Relaxed structures: C6HI2N3O6

In C6HI2N3O6, every H atom was replaced by F, Cl or Br. Each began in the structure of C6HI2N3O6, and the atoms and the lattice relaxed within its symmetry.

C6HI2N3O6 (C2), relaxed in rVV10:
{"group": "C2", "cell": {"a": 10.414, "b": 8.19, "c": 6.387, "beta": 100.61}, "sites": [["C", "2b", 0, 0.0472, 0.5], ["C", "2b", 0, 0.3837, 0.5], ["C", "4c", 0.0648, 0.2983, 0.3624], ["C", "4c", 0.0686, 0.126, 0.3597], ["H", "2b", 0, 0.5167, 0.5], ["I", "4c", 0.1803, 0.9882, 0.1773], ["N", "2b", 0, 0.8644, 0.5], ["N", "4c", 0.1292, 0.3996, 0.222], ["O", "4c", 0.0839, 0.7955, 0.633], ["O", "4c", 0.1434, 0.3385, 0.0479], ["O", "4c", 0.1648, 0.539, 0.2819]]}

C6FI2N3O6 (C2), held on the lattice of C6HI2N3O6, relaxed in rVV10:
{"group": "C2", "cell": {"a": 10.423, "b": 8.189, "c": 6.382, "beta": 100.62}, "sites": [["C", "2b", 0, 0.0492, 0.5], ["C", "2b", 0, 0.3787, 0.5], ["C", "4c", 0.0681, 0.297, 0.3618], ["C", "4c", 0.0691, 0.1256, 0.3594], ["F", "2b", 0, 0.5394, 0.5], ["I", "4c", 0.1783, 0.9866, 0.1744], ["N", "2b", 0, 0.8698, 0.5], ["N", "4c", 0.1359, 0.3955, 0.2236], ["O", "4c", 0.0822, 0.8038, 0.6387], ["O", "4c", 0.1402, 0.3372, 0.0434], ["O", "4c", 0.1862, 0.5267, 0.2905]]}
